Relaxed structures: La2Ag4PbGa

In La2Ag4PbGa, every Pb atom was replaced by Al, Zn or Cd. Each began in the structure of La2Ag4PbGa, and the atoms and the lattice relaxed within its symmetry.

La2Ag4AlGa (R-3m), held on the lattice of La2Ag4PbGa, relaxed in LDA (GPAW):
{"group": "R-3m", "cell": {"a": 4.974, "c": 24.075}, "sites": [["Ag", "6c", 0, 0, 0.1285], ["Ag", "6c", 0, 0, 0.3817], ["Al", "3b", 0, 0, 0.5], ["Ga", "3a", 0, 0, 0], ["La", "6c", 0, 0, 0.2539]]}
